Trigonal LaNi2Ga from first principles

The starting structure is a calculated one from the Alexandria database (agm002348276).

Method
We optimised the atoms and lattice with plane-wave r2SCAN in our DFT code, keeping the symmetry. We then ran the hybrid HSE06 (our DFT code) on the result. For comparison we relaxed it with PBEsol (our DFT code) and the machine-learned potential SevenNet-l3i5.

Computing times, on virtual CPUs of a shared AMD EPYC server
Method | k-points | One run
r2SCAN (our DFT code) | 11×11×11 | 38 s on 1 CPU
r2SCAN (VASP) | 11×11×11 | not given
PBEsol (our DFT code) | 11×11×11 | 31 s on 1 CPU
r2SCAN+rVV10 (our DFT code) | 11×11×11 | 28 s on 1 CPU
MS-B86bl (VASP) | 11×11×11 | not given
HSE06 (our DFT code) | 10×10×10 | 33 s on 8 CPUs
HSEsol (our DFT code) | 10×10×10 | 27 s on 8 CPUs
SevenNet-l3i5 | n/a | under 1 s on 1 CPU
One run is the wall time to compute the 4-atom cell from scratch, at fixed geometry with those k-points, plus any analysis of its bands, orbitals and charges, which differs between methods.

The properties listed below are for a state with no moment on Ni. The Fermi velocity is from interpolated bands, which at times puts it 10 to 20% too low. HSE06 tends to make a metal's bands too wide and its moments too large, so a GGA is often nearer to measurement. The density of states is a broadened average over interpolated bands, and can be 20% or more from the value at the Fermi level itself. The k-mesh alone can make changes of about 3% in the density of states, so its trend here is hardly resolved.

Structure
The crystal is trigonal (R-3m). Its primitive cell in POSCAR format:
LaNi2Ga
1.0
-4.1698 0 0
-2.0849 -3.6111 0
0 -2.4074 4.835
Ni Ga La
2 1 1
Direct
0.1948 0.6105 0.5843
0.8052 0.3895 0.4157
0.5 0 0.5
0 0 0

Stability
At 0 K, PBEsol finds no imaginary vibration at the zone centre.

Properties
Property | r2SCAN | HSE06 | PBEsol | SevenNet-l3i5
Formation energy (eV/atom) | −0.510 | n/a | −0.514 | −0.537
Volume per atom (Å³) | 18.20 | n/a | 17.67 | 18.36
Bulk modulus (GPa) | n/a | n/a | 93 | 93
Density of states at E_F (states/eV per atom) | 0.69 | 0.57 | 0.72 | n/a
Shear modulus (GPa) | n/a | n/a | 34 | 30
Debye temperature from elasticity (K) | n/a | n/a | 272 | 257
Highest phonon at Γ (cm⁻¹) | n/a | n/a | 250 | 230
Mean Fermi velocity (10⁵ m/s) | 4.1 | 5.1 | 3.8 | n/a

It has no band gap in r2SCAN. It has none in HSE06 or HSEsol either.